Relaxed structures: VPt8

In VPt8, every Pt atom was replaced by Cu or Ag. Each began in the structure of VPt8, and the atoms and the lattice relaxed within its symmetry.

VAg8 (I4/mmm), spin-polarized, relaxed in PBEsol (VASP):
{"group": "I4/mmm", "cell": {"a": 8.585, "c": 4.042}, "sites": [["Ag", "8h", 0.1655, 0.1655, 0.5], ["Ag", "8i", 0, 0.332, 0], ["V", "2a", 0, 0, 0]]}

VAg8 (I4/mmm), held on the lattice of VPt8, spin-polarized, relaxed in r2SCAN (VASP):
{"group": "I4/mmm", "cell": {"a": 8.341, "c": 3.882}, "sites": [["Ag", "8h", 0.1657, 0.1657, 0.5], ["Ag", "8i", 0, 0.3324, 0], ["V", "2a", 0, 0, 0]]}

VAg8 (I4/mmm), held on the lattice of VPt8, spin-polarized, relaxed in PBEsol (VASP):
{"group": "I4/mmm", "cell": {"a": 8.281, "c": 3.86}, "sites": [["Ag", "8h", 0.1653, 0.1653, 0.5], ["Ag", "8i", 0, 0.332, 0], ["V", "2a", 0, 0, 0]]}
